Crystal record: Cd5MnSe2Te4 (Cm)

The starting structure is that of CdTe (P6_3mc), with 1/6 of the Cd replaced by Mn and 1/3 of the Te replaced by Se in one ordered arrangement.

Method
We optimised the atoms and lattice with plane-wave PBE in VASP, keeping the symmetry. We then ran revTPSS (VASP) on the result. For comparison we relaxed it with the machine-learned potential MACE-MPA-0.

Computing times, on virtual CPUs of a shared server
Method | k-points | One run
PBE (VASP) | 5×5×5 | 4.9 min on 16 CPUs
revTPSS (VASP) | 5×5×5 | 45 min on 16 CPUs
MACE-MPA-0 | n/a | under 1 s on 1 CPU
One run is the wall time to compute the 12-atom cell from scratch, at fixed geometry with those k-points, plus any analysis of its bands, orbitals and charges, which differs between methods.

Spin-orbit coupling is left out of the properties listed below, though the crystal holds Te. The formation energy's elemental references include antiferromagnetic fcc Mn. The spins were started parallel, and another order may lie lower.

Properties
Property | PBE | MACE-MPA-0 | revTPSS
Band gap (eV) | 0.45 | n/a | 0.70
Formation energy (eV/atom) | −0.462 | −0.494 | n/a
Spin moment per atom (μB) | 0.42 | n/a | 0.42
Volume per atom (Å³) | 33.17 | 33.77 | n/a
Bulk modulus (GPa) | n/a | 37 | n/a

In PBE the valence edge is mainly Te p and Se p. LDA in the program GPAW disagrees on the band gap, giving 0.18 eV.

Stability
At 0 K, MACE-MPA-0 finds no imaginary vibration at the zone centre.

Structure
The crystal is monoclinic (Cm). Its primitive cell in extended XYZ format, in Å:
12
Lattice="3.9255 -6.8223 -0.0035 3.9255 6.8223 -0.0035 -0.0067 0 7.4311" pbc="T T T"
Mn 5.086 0 3.837
Se 2.754 0 2.821
Se 5.191 0 6.377
Cd 2.764 0 0.111
Cd 1.369 -2.186 3.642
Cd 6.468 2.154 7.38
Cd 6.468 -2.154 7.38
Cd 1.369 2.186 3.642
Te 1.328 -2.242 6.509
Te 6.466 2.146 2.812
Te 6.466 -2.146 2.812
Te 1.328 2.242 6.509